Crystal record: Nb3Cu2AuZn6 (Cmmm)

This crystal was built from NbCuZn2 (P4/mmm) by replacing 33.3% of the Cu by Au in an ordered pattern.

We optimised the atoms and lattice with plane-wave r2SCAN, keeping the symmetry. For comparison we relaxed it with the hybrid HSE06, PBEsol and the machine-learned potential MACE-MPA-0.

Computing times, on virtual CPUs of a shared AMD EPYC server
Method | k-points | One run
r2SCAN | 8×8×5 | 1.9 min on 1 CPU
PBEsol | 8×8×5 | 82 s on 1 CPU
r2SCAN+SOC | 8×8×5 | 1.7 min on 4 CPUs
HSE06 | 8×8×5 | 63 s on 12 CPUs
MACE-MPA-0 | n/a | under 1 s on 1 CPU
PBEsol+DMFT (w2dynamics) | 10×10×6 | not given
One run is the wall time to compute the 12-atom cell from scratch, at fixed geometry with those k-points, plus any analysis of its bands, orbitals and charges, which differs between methods. DMFT's k-points and times are for primitive cells, which can have fewer atoms, and one run covers its bands and all the iterations of its loop.

HSE06 tends to make a metal's bands too wide and its moments too large, so a GGA is often nearer to measurement. The density of states is a broadened average over interpolated bands, and can be 20% or more from the value at the Fermi level itself.

The crystal is orthorhombic (Cmmm). Its primitive cell in POSCAR format:
Nb3Cu2AuZn6
1.0
2.8174 2.8174 0
-5.6565 2.8392 0
0 0 7.3869
Au Cu Zn Nb
1 2 6 3
Direct
0 0 0.5
0.3303 0.6605 0.5
0.6697 0.3395 0.5
0.5 0 0.2678
0.8288 0.6576 0.2729
0.1712 0.3424 0.2729
0.5 0 0.7322
0.8288 0.6576 0.7271
0.1712 0.3424 0.7271
0 0 0
0.3331 0.6662 0
0.6669 0.3338 0

At 0 K, r2SCAN finds no imaginary vibration at the zone centre.

Property | Method and value
Formation energy (eV/atom) | r2SCAN gives −0.138, HSE06 gives −0.142, PBEsol gives −0.123, MACE-MPA-0 gives −0.125
Volume per atom (Å³) | r2SCAN gives 14.73, HSE06 gives 15.04, PBEsol gives 14.45, MACE-MPA-0 gives 15.09
Bulk modulus (GPa) | PBEsol gives 150, MACE-MPA-0 gives 138
Density of states within 0.4 eV of E_F (states/eV per atom) | r2SCAN gives 0.38, HSE06 gives 0.32, PBEsol gives 0.40
Shear modulus (GPa) | PBEsol gives 60, MACE-MPA-0 gives 52
Debye temperature from elasticity (K) | PBEsol gives 344, MACE-MPA-0 gives 323

It has no band gap in r2SCAN. It has none in HSE06 either. Dynamical mean-field theory (PBEsol+DMFT in w2dynamics; U = 3 eV and J = 0.48 eV on Nb d) describes the paramagnet at 600 K. Such results depend on U and J. The paramagnet is a Fermi liquid. It has a mass enhancement of 1.1 and no large unscreened d moment.